Relaxed structures: AgCuIn2Se2Te2

In AgCuIn2Se2Te2, one Te atom in 8 was replaced by Sb or Bi. All runs used one cell of 32 atoms, in which the atoms and the lattice relaxed.

AgCuIn2Se2Te2 (C2), relaxed in SG4 (VASP):
{"group": "C2", "cell": {"a": 8.545, "b": 12.21, "c": 6.086, "beta": 134.47}, "sites": [["Ag", "2a", 0, 0.0023, 0], ["Cu", "2b", 0, 0.226, 0.5], ["In", "2a", 0, 0.4963, 0], ["In", "2b", 0, 0.7348, 0.5], ["Se", "4c", 0.238, 0.1193, 0.5026], ["Te", "4c", 0.2363, 0.357, 0.9574]]}

AgCuIn2Se2Te2 (C2), relaxed in HISS (our DFT code):
{"group": "C2", "cell": {"a": 8.672, "b": 12.199, "c": 6.14, "beta": 134.53}, "sites": [["Ag", "2a", 0, 0.0016, 0], ["Cu", "2b", 0, 0.2264, 0.5], ["In", "2a", 0, 0.4956, 0], ["In", "2b", 0, 0.7341, 0.5], ["Se", "4c", 0.2487, 0.6194, 0.4847], ["Te", "4c", 0.2373, 0.3577, 0.9699]]}

AgCuIn2Se2Te2 (C2), relaxed in HSE06 (our DFT code):
{"group": "C2", "cell": {"a": 8.705, "b": 12.278, "c": 6.169, "beta": 134.57}, "sites": [["Ag", "2a", 0, 0.0015, 0], ["Cu", "2b", 0, 0.2264, 0.5], ["In", "2a", 0, 0.4956, 0], ["In", "2b", 0, 0.7343, 0.5], ["Se", "4c", 0.2486, 0.1195, 0.5127], ["Te", "4c", 0.237, 0.3576, 0.9673]]}

Sb substituting for Te in AgCuIn2Se2Te2 (C2), 1 in 8, relaxed in r2SCAN (our DFT code):
32
Lattice="0.0247 0.0197 8.7362 8.6313 -6.1965 -4.4098 8.6023 6.1361 -4.3819" pbc="T T T"
Te 10.737 -4.432 -4.552
Ag 12.926 -0.091 -4.439
In 8.609 0.011 -4.383
Ag 8.587 6.087 -4.357
Te 10.828 1.721 -4.224
Cu 6.44 -2.785 -2.254
In 10.796 -2.92 -2.198
Se 4.397 -1.451 -2.158
Se 8.525 -1.503 -2.216
Se 13.061 -1.5 -2.192
In 6.5 3.263 -2.189
Cu 10.815 3.331 -2.211
Se 8.757 4.64 -2.147
Sb 6.331 -4.433 -0.325
Te 10.758 1.734 -0.182
In 8.523 -6.095 -0.058
Ag 8.637 -0.045 0.012
In 12.972 0.033 -0.034
In 4.308 0.053 0.023
Te 10.811 -4.432 0.14
Te 6.523 1.753 0.168
In 6.505 -2.957 2.017
Se 12.873 -1.536 2.083
Se 8.541 4.685 2.133
Cu 10.8 -2.823 2.151
Se 4.252 -1.481 2.155
Se 8.752 -1.5 2.224
In 10.779 3.267 2.16
Cu 6.487 3.368 2.191
Te 6.439 1.757 4.201
Ag 4.296 0.004 4.34
Te 6.564 -4.384 4.479

Sb substituting for Te in AgCuIn2Se2Te2 (C2), 1 in 8, relaxed in PBEsol (our DFT code):
32
Lattice="0.0401 0.0142 8.6473 8.547 -6.1516 -4.3458 8.5191 6.098 -4.3257" pbc="T T T"
Te 10.615 -4.406 -4.505
Ag 12.789 -0.102 -4.369
In 8.524 0.011 -4.315
Ag 8.508 6.055 -4.301
Te 10.747 1.705 -4.146
In 10.697 -2.899 -2.155
Cu 6.381 -2.749 -2.227
Se 12.97 -1.49 -2.174
Se 4.378 -1.436 -2.159
In 6.442 3.248 -2.155
Cu 10.716 3.315 -2.173
Se 8.424 -1.488 -2.14
Se 8.7 4.62 -2.141
Sb 6.244 -4.407 -0.331
Te 10.644 1.719 -0.183
In 8.44 -6.051 -0.034
Ag 8.563 -0.039 0.03
In 12.86 0.034 -0.013
In 4.274 0.051 0.031
Te 10.731 -4.412 0.177
Te 6.489 1.738 0.194
In 6.451 -2.94 2.011
Cu 10.706 -2.802 2.149
Se 12.74 -1.524 2.112
Se 4.201 -1.471 2.171
Se 8.699 -1.487 2.189
In 10.689 3.246 2.156
Cu 6.436 3.345 2.181
Se 8.448 4.657 2.154
Te 6.367 1.736 4.153
Ag 4.264 0.004 4.305
Te 6.539 -4.361 4.464

Sb substituting for Te in AgCuIn2Se2Te2 (C2), 1 in 8, relaxed in SG4 (VASP):
32
Lattice="0.0338 0.0154 8.6386 8.5421 -6.1514 -4.3484 8.5119 6.0935 -4.3268" pbc="T T T"
Te 10.604 -4.407 -4.504
Ag 12.771 -0.122 -4.377
In 16.933 0.046 -4.372
In 8.517 0.012 -4.315
Ag 8.498 6.044 -4.298
Te 10.744 1.7 -4.149
In 10.688 -2.901 -2.157
Cu 6.375 -2.736 -2.239
Se 12.953 -1.491 -2.175
Se 4.368 -1.429 -2.156
In 6.443 3.242 -2.157
Cu 10.715 3.31 -2.176
Se 8.424 -1.486 -2.144
Se 8.695 4.613 -2.139
Sb 6.22 -4.41 -0.355
Te 10.63 1.716 -0.188
Ag 8.552 -0.045 0.03
In 12.849 0.038 -0.02
In 4.27 0.054 0.032
Te 10.715 -4.414 0.172
Te 6.486 1.738 0.194
In 6.447 -2.947 1.989
Cu 10.694 -2.801 2.142
Se 12.734 -1.532 2.091
In 10.675 3.244 2.147
Se 8.441 4.659 2.143
Se 4.207 -1.473 2.164
Se 8.685 -1.491 2.187
Cu 6.429 3.348 2.177
Te 6.353 1.735 4.144
Ag 4.251 0.003 4.295
Te 6.536 -4.355 4.451

Sb substituting for Te in AgCuIn2Se2Te2 (C2), 1 in 8, relaxed in HSE06 (our DFT code):
32
Lattice="0.0161 0.0233 8.7511 8.6726 -6.2138 -4.4285 8.6383 6.1424 -4.3955" pbc="T T T"
Te 10.801 -4.455 -4.561
Ag 12.971 -0.112 -4.475
In 8.655 0.001 -4.393
In 17.195 0.014 -4.45
Ag 8.623 6.113 -4.363
Te 10.879 1.706 -4.258
Cu 6.46 -2.776 -2.267
In 10.839 -2.936 -2.225
Se 8.588 -1.509 -2.233
Se 13.086 -1.507 -2.203
Se 4.382 -1.449 -2.153
In 6.53 3.253 -2.204
Cu 10.861 3.34 -2.223
Se 8.76 4.648 -2.144
Sb 6.372 -4.448 -0.309
Te 10.815 1.725 -0.172
In 13.022 0.028 -0.057
In 4.322 0.049 0.019
Ag 8.668 -0.029 0.007
Te 10.831 -4.45 0.099
Te 6.529 1.745 0.139
In 6.537 -2.956 2.026
Cu 10.844 -2.83 2.133
Se 4.297 -1.475 2.144
Se 12.958 -1.542 2.051
Se 8.6 4.689 2.131
Se 8.762 -1.496 2.231
In 10.82 3.265 2.153
Cu 6.512 3.37 2.185
Te 6.483 1.744 4.219
Ag 4.306 0.022 4.348
Te 6.571 -4.4 4.469

Bi substituting for Te in AgCuIn2Se2Te2 (C2), 1 in 8, spin-polarized, relaxed in r2SCAN (our DFT code):
32
Lattice="0.0067 0.0116 8.7813 8.6389 -6.2172 -4.4447 8.5922 6.1404 -4.4281" pbc="T T T"
Te 10.755 -4.444 -4.588
Ag 12.728 -0.262 -4.482
In 17.064 -0.012 -4.472
In 8.628 0.005 -4.429
Ag 8.61 6.076 -4.383
Te 10.838 1.745 -4.253
Cu 6.435 -2.673 -2.449
In 10.791 -2.962 -2.214
Se 8.546 -1.496 -2.245
Se 13.063 -1.545 -2.198
Se 4.384 -1.423 -2.164
In 6.534 3.235 -2.219
Cu 10.828 3.343 -2.214
Se 8.77 4.635 -2.166
Bi 6.216 -4.443 -0.433
Te 10.756 1.72 -0.201
In 12.97 0.023 -0.062
Ag 8.627 -0.061 0.011
In 4.313 0.056 0.043
Te 10.754 -4.456 0.138
Te 6.527 1.755 0.159
In 6.502 -2.964 2.006
Se 12.896 -1.579 2.041
In 10.769 3.251 2.143
Se 8.54 4.669 2.146
Cu 10.803 -2.845 2.152
Se 4.259 -1.462 2.183
Se 8.76 -1.513 2.226
Cu 6.493 3.349 2.196
Te 6.433 1.736 4.211
Ag 4.251 0.027 4.372
Te 6.581 -4.409 4.458

Bi substituting for Te in AgCuIn2Se2Te2 (C2), 1 in 8, spin-polarized, relaxed in PBEsol (our DFT code):
32
Lattice="0.0172 0.0181 8.6489 8.5421 -6.1976 -4.3719 8.5114 6.1361 -4.3465" pbc="T T T"
Bi 14.632 1.696 -4.776
Te 10.612 -4.438 -4.525
Ag 12.639 -0.243 -4.396
In 16.898 0.011 -4.41
In 8.543 0.015 -4.335
Ag 8.516 6.09 -4.31
Te 10.764 1.732 -4.164
Cu 6.375 -2.663 -2.374
In 10.683 -2.944 -2.167
Se 8.439 -1.482 -2.156
Se 12.956 -1.531 -2.176
Se 4.358 -1.413 -2.166
In 6.462 3.244 -2.176
Cu 10.726 3.34 -2.185
Se 8.706 4.633 -2.163
Te 10.63 1.73 -0.205
Ag 8.547 -0.031 0.024
In 12.837 0.035 -0.042
In 4.271 0.06 0.042
Te 10.666 -4.453 0.165
Te 6.482 1.754 0.185
In 6.449 -2.932 1.978
Cu 10.682 -2.833 2.128
Se 12.728 -1.571 2.05
In 10.667 3.269 2.126
Se 8.437 4.688 2.147
Se 4.198 -1.459 2.183
Se 8.696 -1.488 2.18
Cu 6.441 3.359 2.173
Te 6.359 1.74 4.138
Ag 4.229 0.045 4.301
Te 6.53 -4.392 4.437
